Relaxed structures from a DFT study of Rh on C's site in C (Fd-3m)

They can include metastable forms and reference structures, such as a clean host or a free molecule. Learned potentials proposed many of the starting structures, and made any amorphous part.

A periodic cell (C127Rh, charge -1), relaxed in r2SCAN:
128
Lattice="7.1195 -7.1195 0 7.1195 0 7.1195 0 -7.1195 7.1195" pbc="T T T"
C 4.887 -3.996 1.326
C 3.142 -2.261 1.337
C 6.577 -5.694 1.428
C 1.47 -0.7 1.593
C 5.771 -6.664 2.241
C 4.005 -4.896 2.222
C 2.223 -3.132 2.232
C 7.575 -8.527 2.296
C 6.674 -7.575 3.126
C 4.888 -5.792 3.122
C 8.452 -5.793 3.126
C 3.118 -4.01 3.107
C 6.678 -3.989 3.129
C 4.899 -2.226 3.113
C 3.143 -0.449 3.15
C 1.322 -2.272 3.16
C 7.566 -10.234 4.002
C 5.777 -8.454 4.011
C 9.343 -8.464 4.02
C 4.01 -6.669 3.992
C 7.559 -6.68 4.011
C 2.224 -4.885 3.985
C 5.783 -4.895 4.006
C 4.005 -3.115 4.002
C 1.321 -3.958 4.845
C 6.671 -9.343 4.894
C 4.886 -7.564 4.895
C 8.453 -7.567 4.901
C 3.143 -5.782 4.855
C 6.671 -5.787 4.896
C 10.235 -5.787 4.897
C 4.899 -4.005 4.892
C 8.453 -4.008 4.896
C 3.118 -2.22 4.897
C 6.678 -2.241 4.877
C 4.887 -0.438 4.882
C 7.574 -11.942 5.708
C 2.245 -6.634 5.72
C 5.777 -10.228 5.783
C 9.343 -10.218 5.772
C 3.988 -8.451 5.787
C 7.558 -8.453 5.785
C 11.124 -8.453 5.783
C 5.775 -6.675 5.785
C 9.342 -6.675 5.786
C 4.009 -4.888 5.774
C 7.56 -4.898 5.786
C 5.783 -3.118 5.782
C 1.475 -5.525 6.408
C 6.576 -0.537 6.578
C 6.674 -11.113 6.663
C 4.886 -9.342 6.672
C 8.454 -9.338 6.671
C 3.094 -7.556 6.681
C 6.668 -7.564 6.673
C 10.236 -7.564 6.674
C 4.887 -5.784 6.672
C 8.453 -5.786 6.674
C 12.018 -5.787 6.674
C 3.141 -3.97 6.668
C 6.671 -4.008 6.675
C 10.235 -4.009 6.674
C 4.887 -2.234 6.678
C 8.451 -2.237 6.681
C 9.363 -11.955 7.522
Rh 7.791 -13.792 7.561
C 5.771 -11.998 7.573
C 4.009 -10.245 7.567
C 7.558 -10.227 7.558
C 11.129 -10.224 7.556
C 2.243 -8.515 7.604
C 5.776 -8.453 7.562
C 9.342 -8.452 7.562
C 12.891 -8.471 7.551
C 3.988 -6.675 7.562
C 7.558 -6.675 7.562
C 11.127 -6.675 7.563
C 5.775 -4.897 7.562
C 9.342 -4.898 7.563
C 7.558 -3.122 7.567
C 8.451 -11.113 8.443
C 3.095 -5.794 8.444
C 6.671 -9.341 8.45
C 10.235 -9.342 8.45
C 4.888 -7.565 8.453
C 8.454 -7.563 8.45
C 12.019 -7.563 8.451
C 6.669 -5.785 8.45
C 10.237 -5.786 8.451
C 4.886 -4.008 8.452
C 8.453 -4.012 8.454
C 6.673 -2.237 8.462
C 11.107 -12.019 9.338
C 5.783 -10.232 9.343
C 9.337 -10.23 9.338
C 12.896 -10.242 9.341
C 4.01 -8.462 9.349
C 7.561 -8.452 9.339
C 11.123 -8.452 9.339
C 5.776 -6.674 9.339
C 9.343 -6.674 9.339
C 7.559 -4.897 9.34
C 9.364 -13.836 9.405
C 7.551 -11.994 9.364
C 10.225 -11.126 10.231
C 8.452 -9.342 10.229
C 12.01 -9.345 10.233
C 6.671 -7.563 10.228
C 10.236 -7.563 10.229
C 4.886 -5.786 10.229
C 8.454 -5.783 10.224
C 6.671 -4.006 10.23
C 11.129 -13.799 11.133
C 9.338 -12.018 11.128
C 12.896 -12.015 11.114
C 7.562 -10.235 11.122
C 11.116 -10.234 11.122
C 5.783 -8.455 11.119
C 9.338 -8.451 11.116
C 7.558 -6.67 11.113
C 12.01 -11.124 12.011
C 10.225 -9.344 12.013
C 8.452 -7.556 11.999
C 6.673 -5.775 11.998
C 12.889 -13.805 12.884
C 11.123 -12.017 12.904
C 9.338 -10.239 12.906
C 7.551 -8.475 12.881

A periodic cell (C127Rh, charge -1, atomic moments summing to 1.5 μB), relaxed in r2SCAN:
128
Lattice="7.1195 -7.1195 0 7.1195 0 7.1195 0 -7.1195 7.1195" pbc="T T T"
C 4.872 -3.984 1.326
C 3.144 -2.254 1.33
C 6.506 -5.659 1.462
C 1.528 -0.645 1.537
C 3.997 -4.893 2.225
C 2.227 -3.124 2.227
C 7.588 -8.494 2.263
C 5.747 -6.66 2.25
C 6.678 -7.566 3.115
C 4.872 -5.792 3.134
C 8.453 -5.791 3.115
C 3.114 -4.007 3.11
C 6.674 -3.988 3.13
C 1.33 -2.254 3.142
C 4.899 -2.225 3.112
C 3.145 -0.442 3.142
C 7.571 -10.235 4.002
C 5.785 -8.454 4.003
C 9.347 -8.459 4.012
C 4.006 -6.671 3.998
C 7.562 -6.676 4.004
C 2.227 -4.891 3.994
C 5.779 -4.895 4.007
C 4.004 -3.115 4.002
C 6.676 -9.346 4.892
C 4.896 -7.565 4.891
C 8.454 -7.566 4.895
C 3.145 -5.789 4.863
C 6.674 -5.785 4.893
C 10.232 -5.786 4.892
C 1.329 -3.976 4.863
C 4.899 -4.005 4.893
C 8.453 -4.005 4.893
C 3.114 -2.223 4.895
C 6.674 -2.242 4.875
C 4.872 -0.438 4.871
C 7.587 -11.976 5.742
C 2.264 -6.651 5.742
C 5.785 -10.234 5.783
C 9.346 -10.226 5.778
C 4.006 -8.453 5.784
C 7.562 -8.455 5.783
C 11.116 -8.457 5.78
C 5.784 -6.675 5.782
C 9.34 -6.675 5.783
C 4.014 -4.891 5.778
C 7.562 -4.895 5.783
C 5.779 -3.119 5.782
C 1.528 -5.585 6.468
C 6.507 -0.571 6.542
C 6.678 -11.123 6.671
C 4.896 -9.346 6.671
C 8.454 -9.343 6.671
C 3.122 -7.564 6.673
C 6.674 -7.565 6.672
C 10.231 -7.565 6.672
C 4.898 -5.785 6.672
C 8.454 -5.785 6.673
C 12.002 -5.785 6.672
C 3.144 -3.977 6.675
C 6.674 -4.005 6.673
C 10.232 -4.004 6.673
C 4.872 -2.246 6.678
C 8.453 -2.226 6.678
C 9.383 -11.976 7.538
C 12.867 -8.48 7.548
Rh 7.629 -13.794 7.562
C 5.747 -11.988 7.577
C 4.006 -10.239 7.565
C 7.562 -10.234 7.561
C 11.126 -10.231 7.559
C 2.264 -8.493 7.587
C 5.784 -8.455 7.562
C 9.34 -8.455 7.562
C 4.006 -6.675 7.562
C 7.561 -6.675 7.562
C 11.116 -6.675 7.562
C 5.784 -4.894 7.562
C 9.34 -4.895 7.562
C 7.562 -3.115 7.564
C 8.453 -11.123 8.446
C 6.674 -9.344 8.452
C 10.232 -9.345 8.451
C 4.898 -7.565 8.452
C 8.454 -7.564 8.452
C 12.002 -7.565 8.453
C 3.122 -5.786 8.452
C 6.674 -5.784 8.453
C 10.231 -5.784 8.452
C 4.896 -4.004 8.453
C 8.454 -4.007 8.453
C 6.678 -2.226 8.453
C 11.125 -12.016 9.34
C 5.779 -10.23 9.342
C 9.339 -10.235 9.34
C 12.905 -10.235 9.341
C 4.014 -8.459 9.347
C 7.562 -8.454 9.341
C 11.116 -8.455 9.342
C 5.784 -6.675 9.342
C 9.34 -6.675 9.341
C 7.562 -4.895 9.342
C 9.384 -13.819 9.383
C 7.542 -11.995 9.363
C 10.232 -11.126 10.23
C 8.453 -9.345 10.232
C 12.014 -9.344 10.232
C 6.674 -7.565 10.231
C 10.232 -7.564 10.233
C 4.896 -5.784 10.233
C 8.454 -5.784 10.229
C 6.676 -4.004 10.233
C 11.126 -13.798 11.126
C 9.339 -12.016 11.122
C 12.905 -12.015 11.121
C 7.559 -10.235 11.122
C 11.12 -10.234 11.122
C 5.779 -8.454 11.117
C 9.339 -8.453 11.122
C 7.562 -6.673 11.121
C 12.014 -11.125 12.012
C 10.232 -9.343 12.013
C 8.453 -7.559 12.009
C 6.678 -5.784 12.009
C 12.866 -13.809 12.874
C 11.117 -12.014 12.902
C 9.338 -10.234 12.904
C 7.543 -8.474 12.881

A periodic cell (C127Rh, charge +1), relaxed in r2SCAN:
128
Lattice="7.1195 -7.1195 0 7.1195 0 7.1195 0 -7.1195 7.1195" pbc="T T T"
C 4.874 -3.976 1.342
C 3.142 -2.243 1.343
C 6.516 -5.614 1.505
C 1.496 -0.594 1.491
C 3.998 -4.888 2.232
C 2.23 -3.119 2.232
C 7.581 -8.487 2.265
C 5.751 -6.662 2.266
C 6.683 -7.559 3.13
C 4.874 -5.778 3.144
C 8.458 -5.784 3.129
C 3.118 -4.001 3.119
C 6.672 -3.976 3.143
C 1.34 -2.244 3.142
C 4.899 -2.22 3.118
C 3.142 -0.445 3.141
C 7.568 -10.23 4.008
C 5.787 -8.451 4.011
C 9.349 -8.454 4.016
C 4.007 -6.672 4.009
C 7.568 -6.671 4.015
C 2.23 -4.887 4
C 5.783 -4.889 4.018
C 4.008 -3.111 4.009
C 6.68 -9.339 4.899
C 4.901 -7.56 4.9
C 8.46 -7.561 4.902
C 3.142 -5.777 4.876
C 6.679 -5.78 4.903
C 10.238 -5.781 4.899
C 1.34 -3.978 4.875
C 4.899 -4.002 4.899
C 8.459 -4.002 4.9
C 3.118 -2.221 4.898
C 6.672 -2.245 4.874
C 4.874 -0.444 4.873
C 7.581 -11.973 5.751
C 5.787 -10.228 5.788
C 9.349 -10.223 5.784
C 4.011 -8.451 5.788
C 11.118 -8.453 5.785
C 7.567 -8.449 5.789
C 2.263 -6.661 5.754
C 5.789 -6.671 5.79
C 9.346 -6.67 5.79
C 4.016 -4.889 5.785
C 7.568 -4.892 5.79
C 5.784 -3.12 5.786
C 1.496 -5.628 6.526
C 6.516 -0.608 6.512
C 6.683 -11.109 6.679
C 4.901 -9.339 6.678
C 8.46 -9.337 6.678
C 3.131 -7.558 6.68
C 6.68 -7.56 6.679
C 10.235 -7.561 6.678
C 4.903 -5.78 6.678
C 8.459 -5.781 6.679
C 12.008 -5.783 6.68
C 3.142 -3.978 6.673
C 6.679 -4.005 6.678
C 10.238 -4.002 6.679
C 4.874 -2.246 6.675
C 8.458 -2.232 6.681
Rh 7.548 -13.79 7.569
C 5.752 -11.973 7.575
C 9.383 -11.976 7.56
C 4.007 -10.229 7.567
C 7.568 -10.224 7.568
C 11.126 -10.231 7.569
C 2.263 -8.484 7.576
C 12.871 -8.488 7.561
C 5.789 -8.449 7.568
C 9.346 -8.449 7.569
C 4.015 -6.67 7.568
C 7.567 -6.671 7.568
C 11.121 -6.671 7.568
C 5.789 -4.892 7.569
C 9.346 -4.892 7.568
C 7.568 -3.117 7.568
C 8.458 -11.109 8.455
C 6.679 -9.336 8.458
C 10.238 -9.339 8.458
C 4.903 -7.561 8.459
C 8.459 -7.56 8.457
C 12.008 -7.558 8.456
C 3.131 -5.783 8.457
C 6.68 -5.781 8.457
C 10.235 -5.78 8.458
C 4.9 -4.002 8.458
C 8.459 -4.005 8.459
C 6.683 -2.233 8.457
C 11.13 -12.01 9.349
C 5.784 -10.221 9.35
C 9.348 -10.227 9.348
C 12.907 -10.233 9.349
C 11.124 -8.451 9.348
C 7.568 -8.449 9.347
C 5.789 -6.67 9.347
C 9.346 -6.671 9.347
C 7.567 -4.892 9.347
C 9.383 -13.8 9.382
C 7.564 -11.975 9.383
C 4.016 -8.453 9.35
C 10.239 -11.121 10.238
C 8.459 -9.339 10.236
C 12.019 -9.34 10.238
C 6.679 -7.561 10.234
C 10.238 -7.56 10.237
C 4.9 -5.781 10.237
C 8.459 -5.78 10.234
C 6.68 -4.002 10.237
C 11.126 -13.789 11.127
C 9.348 -12.01 11.131
C 12.907 -12.01 11.125
C 7.57 -10.23 11.128
C 11.127 -10.23 11.128
C 5.784 -8.452 11.118
C 9.348 -8.451 11.125
C 7.568 -6.671 11.121
C 12.019 -11.121 12.018
C 10.239 -9.34 12.018
C 8.458 -7.557 12.007
C 6.683 -5.782 12.006
C 12.871 -13.799 12.87
C 11.124 -12.01 12.907
C 9.348 -10.233 12.907
C 7.564 -8.485 12.873

A periodic cell (C127Rh, charge -3, atomic moments summing to 1.4 μB), relaxed in r2SCAN:
128
Lattice="7.1195 -7.1195 0 7.1195 0 7.1195 0 -7.1195 7.1195" pbc="T T T"
C 4.876 -3.987 1.324
C 3.139 -2.254 1.327
C 6.525 -5.649 1.474
C 1.513 -0.678 1.57
C 5.763 -6.651 2.243
C 3.999 -4.896 2.222
C 2.223 -3.124 2.228
C 7.584 -8.494 2.263
C 6.676 -7.567 3.111
C 4.875 -5.795 3.132
C 8.454 -5.787 3.117
C 3.112 -4.01 3.108
C 6.682 -3.985 3.132
C 1.323 -2.261 3.148
C 4.897 -2.224 3.111
C 3.141 -0.439 3.142
C 7.577 -10.234 4.002
C 5.785 -8.451 4.006
C 9.342 -8.46 4.011
C 4.006 -6.669 3.995
C 7.561 -6.677 4.002
C 2.223 -4.889 3.994
C 5.779 -4.893 4.006
C 4 -3.115 4.003
C 6.676 -9.346 4.892
C 4.891 -7.565 4.892
C 8.453 -7.564 4.896
C 3.141 -5.791 4.863
C 6.674 -5.785 4.892
C 10.237 -5.786 4.894
C 1.322 -3.969 4.857
C 4.897 -4.006 4.894
C 8.456 -4.005 4.892
C 3.112 -2.22 4.898
C 6.681 -2.245 4.873
C 4.874 -0.436 4.873
C 7.584 -11.975 5.742
C 2.245 -6.646 5.741
C 5.785 -10.232 5.786
C 9.342 -10.226 5.776
C 7.562 -8.454 5.784
C 11.119 -8.454 5.782
C 4 -8.449 5.788
C 5.78 -6.674 5.783
C 9.342 -6.676 5.782
C 4.006 -4.89 5.777
C 7.563 -4.896 5.783
C 5.779 -3.118 5.78
C 1.518 -5.549 6.431
C 6.524 -0.582 6.532
C 6.677 -11.127 6.67
C 4.891 -9.345 6.672
C 8.452 -9.342 6.673
C 3.103 -7.563 6.674
C 6.672 -7.565 6.672
C 10.234 -7.564 6.673
C 4.89 -5.785 6.672
C 8.455 -5.784 6.671
C 12.018 -5.788 6.675
C 3.139 -3.976 6.679
C 6.673 -4.005 6.673
C 10.237 -4.007 6.673
C 4.876 -2.243 6.681
C 8.454 -2.228 6.675
C 9.365 -11.974 7.533
C 12.883 -8.473 7.538
Rh 7.707 -13.791 7.559
C 5.764 -11.996 7.587
C 4.005 -10.242 7.567
C 7.561 -10.236 7.561
C 11.125 -10.227 7.557
C 2.245 -8.495 7.592
C 5.78 -8.455 7.563
C 9.341 -8.455 7.562
C 3.994 -6.675 7.562
C 7.561 -6.675 7.562
C 11.126 -6.675 7.562
C 5.78 -4.895 7.561
C 9.341 -4.895 7.563
C 7.561 -3.114 7.564
C 12.018 -7.562 8.45
C 3.103 -5.787 8.45
C 8.454 -11.122 8.45
C 6.673 -9.345 8.452
C 10.237 -9.343 8.451
C 4.89 -7.565 8.453
C 8.455 -7.566 8.453
C 6.671 -5.785 8.452
C 10.234 -5.786 8.451
C 4.891 -4.005 8.453
C 8.452 -4.008 8.451
C 6.677 -2.223 8.455
C 11.12 -12.02 9.336
C 5.779 -10.232 9.344
C 9.338 -10.233 9.338
C 12.904 -10.237 9.338
C 4.006 -8.46 9.347
C 7.563 -8.454 9.341
C 11.126 -8.45 9.337
C 5.779 -6.676 9.342
C 9.342 -6.674 9.342
C 7.562 -4.896 9.341
C 9.364 -13.824 9.383
C 7.54 -11.994 9.364
C 10.233 -11.125 10.232
C 8.456 -9.345 10.232
C 12.017 -9.344 10.232
C 6.673 -7.564 10.232
C 10.237 -7.564 10.23
C 4.891 -5.784 10.232
C 8.452 -5.786 10.229
C 6.676 -4.003 10.233
C 11.125 -13.8 11.129
C 9.338 -12.019 11.123
C 12.904 -12.018 11.118
C 7.564 -10.235 11.122
C 11.122 -10.234 11.122
C 5.779 -8.457 11.118
C 9.337 -8.45 11.12
C 7.562 -6.673 11.123
C 12.016 -11.125 12.012
C 10.232 -9.344 12.012
C 8.454 -7.563 12.008
C 6.677 -5.783 12.013
C 12.883 -13.819 12.882
C 11.126 -12.019 12.907
C 9.337 -10.236 12.906
C 7.54 -8.475 12.88

A periodic cell (C127Rh, charge -2, atomic moments summing to 0.7 μB), relaxed in r2SCAN:
128
Lattice="7.1195 -7.1195 0 7.1195 0 7.1195 0 -7.1195 7.1195" pbc="T T T"
C 4.88 -3.992 1.324
C 3.141 -2.258 1.331
C 6.543 -5.694 1.432
C 1.517 -0.694 1.589
C 5.761 -6.66 2.243
C 4 -4.896 2.223
C 2.223 -3.127 2.229
C 7.583 -8.507 2.277
C 6.677 -7.572 3.117
C 4.879 -5.794 3.128
C 8.454 -5.792 3.116
C 3.113 -4.01 3.108
C 6.677 -3.993 3.126
C 4.897 -2.225 3.112
C 3.143 -0.443 3.147
C 1.323 -2.265 3.153
C 7.571 -10.234 4.002
C 5.782 -8.454 4.007
C 9.343 -8.461 4.015
C 4.01 -6.67 3.992
C 7.561 -6.678 4.004
C 2.223 -4.889 3.99
C 5.78 -4.895 4.007
C 4.002 -3.115 4.002
C 6.675 -9.345 4.893
C 4.892 -7.565 4.892
C 8.452 -7.565 4.897
C 3.143 -5.788 4.858
C 6.672 -5.786 4.894
C 10.234 -5.786 4.894
C 1.322 -3.965 4.852
C 4.897 -4.005 4.893
C 8.453 -4.005 4.893
C 3.113 -2.221 4.897
C 6.677 -2.237 4.879
C 4.879 -0.436 4.877
C 7.583 -11.962 5.728
C 2.253 -6.644 5.734
C 5.783 -10.232 5.784
C 9.342 -10.223 5.776
C 4 -8.45 5.787
C 7.561 -8.454 5.784
C 11.119 -8.454 5.782
C 5.779 -6.675 5.784
C 9.34 -6.675 5.784
C 4.008 -4.89 5.777
C 7.56 -4.895 5.784
C 5.78 -3.118 5.782
C 1.517 -5.535 6.415
C 6.543 -0.537 6.573
C 6.677 -11.123 6.665
C 4.892 -9.345 6.672
C 8.452 -9.341 6.672
C 3.105 -7.564 6.674
C 6.671 -7.565 6.673
C 10.233 -7.564 6.673
C 4.891 -5.785 6.673
C 8.453 -5.785 6.672
C 12.012 -5.787 6.674
C 3.141 -3.972 6.674
C 6.672 -4.005 6.675
C 10.234 -4.006 6.673
C 4.88 -2.239 6.68
C 8.453 -2.225 6.68
C 9.371 -11.969 7.529
C 12.882 -8.471 7.547
Rh 7.737 -13.793 7.562
C 5.762 -11.998 7.577
C 4.009 -10.245 7.566
C 7.561 -10.235 7.559
C 11.128 -10.224 7.558
C 2.252 -8.501 7.595
C 5.779 -8.454 7.562
C 9.34 -8.454 7.562
C 3.993 -6.675 7.562
C 7.56 -6.675 7.562
C 11.12 -6.675 7.562
C 5.779 -4.896 7.562
C 9.34 -4.896 7.562
C 7.561 -3.114 7.565
C 8.453 -11.124 8.444
C 6.672 -9.345 8.45
C 10.233 -9.344 8.451
C 4.891 -7.564 8.452
C 8.453 -7.565 8.452
C 12.012 -7.562 8.45
C 3.105 -5.786 8.45
C 6.671 -5.785 8.452
C 10.233 -5.785 8.451
C 4.892 -4.005 8.453
C 8.452 -4.009 8.452
C 6.677 -2.227 8.459
C 11.12 -12.019 9.338
C 5.78 -10.232 9.342
C 9.336 -10.234 9.339
C 12.902 -10.237 9.34
C 4.008 -8.46 9.348
C 7.56 -8.454 9.341
C 11.12 -8.452 9.339
C 5.779 -6.675 9.341
C 9.34 -6.675 9.341
C 7.561 -4.896 9.34
C 9.373 -13.826 9.391
C 7.541 -12.003 9.356
C 10.229 -11.126 10.23
C 8.452 -9.345 10.231
C 12.012 -9.345 10.232
C 6.672 -7.563 10.231
C 10.234 -7.563 10.23
C 4.892 -5.785 10.232
C 8.452 -5.785 10.227
C 6.674 -4.004 10.232
C 11.129 -13.799 11.132
C 9.336 -12.018 11.124
C 12.902 -12.016 11.118
C 7.556 -10.235 11.122
C 11.116 -10.234 11.122
C 5.78 -8.455 11.118
C 9.336 -8.451 11.12
C 7.561 -6.672 11.12
C 12.012 -11.124 12.011
C 10.229 -9.343 12.014
C 8.454 -7.558 12.008
C 6.677 -5.778 12.007
C 12.88 -13.809 12.881
C 11.121 -12.017 12.904
C 9.336 -10.235 12.905
C 7.541 -8.466 12.888

A periodic cell (C127Rh, charge -2, atomic moments summing to 2.1 μB), relaxed in r2SCAN:
128
Lattice="7.1195 -7.1195 0 7.1195 0 7.1195 0 -7.1195 7.1195" pbc="T T T"
C 4.87 -3.979 1.327
C 3.14 -2.249 1.327
C 6.494 -5.612 1.507
C 1.513 -0.627 1.515
C 3.996 -4.893 2.225
C 2.225 -3.121 2.225
C 7.586 -8.486 2.254
C 5.751 -6.654 2.252
C 6.678 -7.562 3.112
C 4.869 -5.79 3.138
C 8.455 -5.786 3.115
C 3.113 -4.007 3.11
C 6.68 -3.98 3.136
C 1.33 -2.251 3.138
C 4.898 -2.223 3.111
C 3.141 -0.439 3.137
C 7.572 -10.235 4.003
C 5.787 -8.452 4.003
C 9.345 -8.457 4.009
C 4.003 -6.672 4.001
C 7.564 -6.674 4.001
C 2.226 -4.893 3.996
C 5.78 -4.893 4.008
C 4.003 -3.115 4.002
C 6.677 -9.345 4.892
C 4.896 -7.565 4.892
C 8.455 -7.563 4.894
C 3.141 -5.791 4.868
C 6.676 -5.785 4.893
C 10.237 -5.785 4.892
C 1.33 -3.979 4.867
C 4.898 -4.007 4.894
C 8.458 -4.005 4.892
C 3.113 -2.223 4.895
C 6.68 -2.25 4.869
C 4.869 -0.44 4.867
C 7.586 -11.983 5.751
C 5.788 -10.235 5.785
C 9.345 -10.228 5.78
C 4.006 -8.451 5.785
C 7.564 -8.454 5.783
C 11.116 -8.457 5.78
C 2.254 -6.653 5.75
C 5.784 -6.674 5.782
C 9.344 -6.674 5.782
C 4.01 -4.892 5.779
C 7.565 -4.895 5.782
C 5.78 -3.121 5.78
C 1.513 -5.603 6.49
C 6.494 -0.619 6.497
C 6.678 -11.125 6.675
C 4.896 -9.345 6.671
C 8.454 -9.343 6.674
C 3.117 -7.563 6.673
C 6.675 -7.565 6.672
C 10.233 -7.564 6.673
C 4.896 -5.785 6.672
C 8.456 -5.784 6.672
C 12.013 -5.786 6.673
C 3.14 -3.981 6.678
C 6.676 -4.006 6.672
C 10.237 -4.005 6.672
C 4.87 -2.251 6.678
C 8.456 -2.227 6.673
C 9.374 -11.982 7.541
C 12.871 -8.484 7.542
Rh 7.579 -13.794 7.562
C 5.752 -11.985 7.582
C 4.004 -10.236 7.565
C 7.564 -10.236 7.563
C 11.123 -10.233 7.56
C 2.255 -8.487 7.583
C 5.784 -8.455 7.563
C 9.344 -8.455 7.563
C 4.003 -6.675 7.562
C 7.564 -6.675 7.562
C 11.124 -6.675 7.562
C 5.784 -4.895 7.562
C 9.344 -4.895 7.562
C 7.564 -3.114 7.561
C 6.678 -2.224 8.45
C 8.456 -11.123 8.452
C 6.676 -9.344 8.452
C 10.237 -9.345 8.453
C 4.896 -7.565 8.452
C 8.456 -7.566 8.453
C 12.013 -7.563 8.451
C 3.117 -5.786 8.451
C 6.675 -5.785 8.452
C 10.234 -5.785 8.452
C 4.896 -4.005 8.453
C 8.454 -4.007 8.451
C 11.125 -12.017 9.339
C 5.78 -10.228 9.344
C 9.341 -10.234 9.339
C 12.907 -10.235 9.34
C 4.01 -8.457 9.345
C 7.565 -8.455 9.342
C 11.124 -8.452 9.339
C 5.784 -6.676 9.342
C 9.344 -6.675 9.342
C 7.564 -4.895 9.342
C 9.374 -13.816 9.374
C 7.543 -11.985 9.372
C 10.235 -11.125 10.231
C 8.458 -9.345 10.233
C 12.017 -9.344 10.231
C 6.676 -7.565 10.231
C 10.237 -7.565 10.232
C 4.896 -5.784 10.233
C 8.454 -5.786 10.23
C 6.677 -4.005 10.232
C 11.123 -13.797 11.123
C 9.341 -12.018 11.122
C 12.907 -12.017 11.122
C 7.567 -10.234 11.122
C 11.124 -10.235 11.122
C 5.78 -8.457 11.116
C 9.341 -8.451 11.122
C 7.564 -6.676 11.123
C 12.017 -11.125 12.013
C 10.235 -9.344 12.013
C 8.455 -7.564 12.01
C 6.678 -5.787 12.013
C 12.871 -13.814 12.872
C 11.124 -12.017 12.904
C 9.341 -10.235 12.905
C 7.544 -8.484 12.872

A periodic cell (C127Rh, atomic moments summing to 0.8 μB), relaxed in r2SCAN:
128
Lattice="7.1195 -7.1195 0 7.1195 0 7.1195 0 -7.1195 7.1195" pbc="T T T"
C 4.88 -3.988 1.331
C 3.142 -2.256 1.337
C 6.543 -5.659 1.461
C 1.486 -0.655 1.546
C 4.001 -4.895 2.223
C 2.226 -3.128 2.231
C 7.577 -8.509 2.278
C 5.759 -6.663 2.251
C 6.675 -7.57 3.126
C 4.88 -5.788 3.13
C 8.453 -5.792 3.124
C 3.118 -4.008 3.109
C 6.674 -3.986 3.132
C 1.329 -2.261 3.149
C 4.897 -2.225 3.112
C 3.142 -0.449 3.145
C 7.565 -10.234 4.002
C 5.779 -8.455 4.009
C 9.345 -8.462 4.016
C 4.007 -6.671 3.996
C 7.561 -6.678 4.009
C 2.226 -4.887 3.989
C 5.782 -4.893 4.01
C 4.005 -3.115 4.003
C 6.674 -9.343 4.894
C 4.89 -7.564 4.895
C 8.455 -7.566 4.898
C 3.142 -5.782 4.86
C 6.674 -5.786 4.897
C 10.235 -5.786 4.894
C 1.328 -3.969 4.856
C 4.897 -4.006 4.893
C 8.454 -4.006 4.894
C 3.118 -2.222 4.896
C 6.674 -2.244 4.873
C 4.88 -0.442 4.875
C 7.577 -11.96 5.727
C 2.255 -6.647 5.733
C 5.779 -10.229 5.782
C 9.345 -10.222 5.774
C 3.997 -8.452 5.785
C 7.561 -8.453 5.784
C 11.121 -8.455 5.782
C 5.781 -6.675 5.784
C 9.343 -6.675 5.785
C 4.011 -4.891 5.777
C 7.562 -4.896 5.784
C 5.782 -3.122 5.781
C 1.489 -5.573 6.457
C 6.544 -0.572 6.545
C 6.676 -11.112 6.667
C 4.89 -9.343 6.673
C 8.455 -9.339 6.671
C 3.11 -7.559 6.678
C 6.673 -7.564 6.673
C 10.234 -7.565 6.673
C 4.894 -5.785 6.672
C 8.454 -5.786 6.673
C 12.012 -5.787 6.674
C 3.142 -3.974 6.668
C 6.673 -4.008 6.674
C 10.234 -4.007 6.673
C 4.88 -2.242 6.675
C 8.453 -2.235 6.679
C 9.374 -11.967 7.535
Rh 7.667 -13.793 7.56
C 5.76 -11.987 7.573
C 4.007 -10.241 7.566
C 7.561 -10.228 7.559
C 11.127 -10.229 7.559
C 2.254 -8.502 7.59
C 5.781 -8.453 7.561
C 9.342 -8.452 7.562
C 12.879 -8.482 7.552
C 3.999 -6.675 7.562
C 7.562 -6.675 7.562
C 11.122 -6.675 7.562
C 5.781 -4.897 7.563
C 9.342 -4.897 7.562
C 7.561 -3.121 7.565
C 8.453 -11.114 8.445
C 3.109 -5.791 8.447
C 6.674 -9.341 8.451
C 10.234 -9.343 8.451
C 4.894 -7.565 8.452
C 8.454 -7.564 8.451
C 12.012 -7.562 8.45
C 6.673 -5.786 8.451
C 10.234 -5.785 8.452
C 4.891 -4.007 8.451
C 8.455 -4.01 8.454
C 6.676 -2.237 8.457
C 11.116 -12.017 9.339
C 5.782 -10.228 9.344
C 9.341 -10.232 9.34
C 12.899 -10.241 9.342
C 4.011 -8.459 9.347
C 7.562 -8.454 9.341
C 11.121 -8.453 9.34
C 5.78 -6.674 9.34
C 9.342 -6.675 9.339
C 7.561 -4.897 9.34
C 9.374 -13.823 9.391
C 7.553 -11.987 9.37
C 10.231 -11.125 10.231
C 8.454 -9.344 10.231
C 12.013 -9.344 10.231
C 6.674 -7.563 10.228
C 10.234 -7.564 10.23
C 4.89 -5.785 10.23
C 8.455 -5.783 10.226
C 6.674 -4.006 10.23
C 11.127 -13.798 11.128
C 9.341 -12.016 11.125
C 12.899 -12.014 11.116
C 7.561 -10.235 11.122
C 11.121 -10.234 11.122
C 5.781 -8.456 11.115
C 9.341 -8.453 11.118
C 7.562 -6.672 11.115
C 12.012 -11.125 12.012
C 10.23 -9.344 12.013
C 8.454 -7.558 12.001
C 6.675 -5.78 11.998
C 12.879 -13.806 12.874
C 11.121 -12.016 12.904
C 9.34 -10.238 12.904
C 7.553 -8.482 12.874
